Relaxed structures: TiTaNbCo9

A uniaxial stress strained TiTaNbCo9 along [100]. Positive strain is tensile. Indices refer to the conventional cell of the ordered crystal (Amm2). The atoms and the rest of the lattice relaxed, so that the only stress is the imposed one.

TiTaNbCo9 (Amm2), -2% uniaxial strain along [100], spin-polarized, relaxed in PBE (VASP) (doubtful: the cells may be in different spin or electronic states, so their differences needn't come from the stated change):
{"group": "Amm2", "cell": {"a": 3.547, "b": 5.139, "c": 15.421}, "sites": [["Co", "2a", 0, 0, 0.1677], ["Co", "2a", 0, 0, 0.499], ["Co", "2a", 0, 0, 0.8332], ["Co", "4e", 0.5, 0.2467, 0.4153], ["Co", "4e", 0.5, 0.247, 0.2511], ["Co", "4e", 0.5, 0.2496, 0.5835], ["Nb", "2a", 0, 0, 0.6676], ["Ta", "2a", 0, 0, 0.9992], ["Ti", "2a", 0, 0, 0.3333]]}

TiTaNbCo9 (Amm2), -1% uniaxial strain along [100], spin-polarized, relaxed in PBE (VASP) (doubtful: the cells may be in different spin or electronic states, so their differences needn't come from the stated change):
{"group": "Amm2", "cell": {"a": 3.584, "b": 5.122, "c": 15.367}, "sites": [["Co", "2a", 0, 0, 0.1677], ["Co", "2a", 0, 0, 0.499], ["Co", "2a", 0, 0, 0.8332], ["Co", "4e", 0.5, 0.2469, 0.4154], ["Co", "4e", 0.5, 0.2471, 0.2511], ["Co", "4e", 0.5, 0.2497, 0.5835], ["Nb", "2a", 0, 0, 0.6675], ["Ta", "2a", 0, 0, 0.9993], ["Ti", "2a", 0, 0, 0.3333]]}

TiTaNbCo9 (Amm2), +1% uniaxial strain along [100], spin-polarized, relaxed in PBE (VASP):
{"group": "Amm2", "cell": {"a": 3.656, "b": 5.103, "c": 15.306}, "sites": [["Co", "2a", 0, 0, 0.1677], ["Co", "2a", 0, 0, 0.4991], ["Co", "2a", 0, 0, 0.8331], ["Co", "4e", 0.5, 0.2468, 0.2513], ["Co", "4e", 0.5, 0.2469, 0.4153], ["Co", "4e", 0.5, 0.2498, 0.5834], ["Nb", "2a", 0, 0, 0.667], ["Ta", "2a", 0, 0, 0.9996], ["Ti", "2a", 0, 0, 0.3334]]}

TiTaNbCo9 (Amm2), +2% uniaxial strain along [100], spin-polarized, relaxed in PBE (VASP) (doubtful: the cells may be in different spin or electronic states, so their differences needn't come from the stated change):
{"group": "Amm2", "cell": {"a": 3.692, "b": 5.098, "c": 15.293}, "sites": [["Co", "2a", 0, 0, 0.1679], ["Co", "2a", 0, 0, 0.4989], ["Co", "2a", 0, 0, 0.8331], ["Co", "4e", 0.5, 0.2469, 0.2513], ["Co", "4e", 0.5, 0.247, 0.4153], ["Co", "4e", 0.5, 0.2499, 0.5834], ["Nb", "2a", 0, 0, 0.6668], ["Ta", "2a", 0, 0, 0.9998], ["Ti", "2a", 0, 0, 0.3335]]}

TiTaNbCo9 (Amm2), +2% uniaxial strain along [100], other dimensions held, spin-polarized, relaxed in PBE (VASP):
{"group": "Amm2", "cell": {"a": 3.692, "b": 5.122, "c": 15.366}, "sites": [["Co", "2a", 0, 0, 0.1678], ["Co", "2a", 0, 0, 0.499], ["Co", "2a", 0, 0, 0.8332], ["Co", "4e", 0.5, 0.2469, 0.2513], ["Co", "4e", 0.5, 0.2471, 0.4153], ["Co", "4e", 0.5, 0.25, 0.5834], ["Nb", "2a", 0, 0, 0.6668], ["Ta", "2a", 0, 0, 0.9998], ["Ti", "2a", 0, 0, 0.3335]]}
